Hexagonal Li6NBi from first principles

This crystal was modelled from Li6NSb (P-6m2; itself made from Li3N by substitution) by replacing Sb by Bi.

How was it computed?
Structure relaxed by PBEsol in the program Quantum ESPRESSO. Relaxed separately: the machine-learned potential PET-OMat-S.

Computing times, on virtual CPUs of a shared server
Method | k-points | One run
PBEsol (Quantum ESPRESSO) | 11×11×5 | 2.3 min on 2 CPUs
SCAN (VASP) | 11×11×5 | not given
PET-OMat-S | n/a | under 1 s on 1 CPU
One run is the wall time to compute the 8-atom cell from scratch, at fixed geometry with those k-points, plus any analysis of its bands, orbitals and charges, which differs between methods.

A machine-learned potential finds that this structure, once disturbed, distorts and gains at least 164 meV per atom. The density of states is a broadened average over interpolated bands, and can be 20% or more from the value at the Fermi level itself.

Where are the atoms?
data_Li6NBi
_symmetry_space_group_name_H-M 'P-6m2'
_symmetry_Int_Tables_number 187
_cell_length_a 4.313
_cell_length_b 4.313
_cell_length_c 7.439
_cell_angle_alpha 90
_cell_angle_beta 90
_cell_angle_gamma 120
loop_
_atom_site_label
_atom_site_fract_x
_atom_site_fract_y
_atom_site_fract_z
Li1 0.3333 0.6667 0
Li2 0.3333 0.6667 0.5
Li3 0.6667 0.3333 0.2747
Li4 0 0 0.149
N1 0.6667 0.3333 0
Bi1 0 0 0.5

What does the calculation predict?
Property | Method and value
Formation energy (eV/atom) | PBEsol gives −0.248, PET-OMat-S gives −0.232
Volume per atom (Å³) | PBEsol gives 14.98, PET-OMat-S gives 15.39
Density of states at E_F (states/eV per atom) | PBEsol gives 0.05

It has no band gap in PBEsol, and the states at the Fermi level are mainly Bi p.

What is known of its stability?
At 0 K, PET-OMat-S finds it unstable, with imaginary vibration at the zone centre (down to 218i cm⁻¹).